Relaxed structures: PdPtSbBi

In PdPtSbBi, every Bi atom was replaced by P, As, Sn or Pb. Each began in the structure of PdPtSbBi, and the atoms and the lattice relaxed within its symmetry.

PdPtSbSn (P3m1), held on the lattice of PdPtSbBi, relaxed in PBEsol (VASP):
{"group": "P3m1", "cell": {"a": 4.216, "c": 5.556}, "sites": [["Pd", "1a", 0, 0, 0.0004], ["Pt", "1a", 0, 0, 0.4994], ["Sb", "1b", "1/3", "2/3", 0.256], ["Sn", "1c", "2/3", "1/3", 0.7441]]}
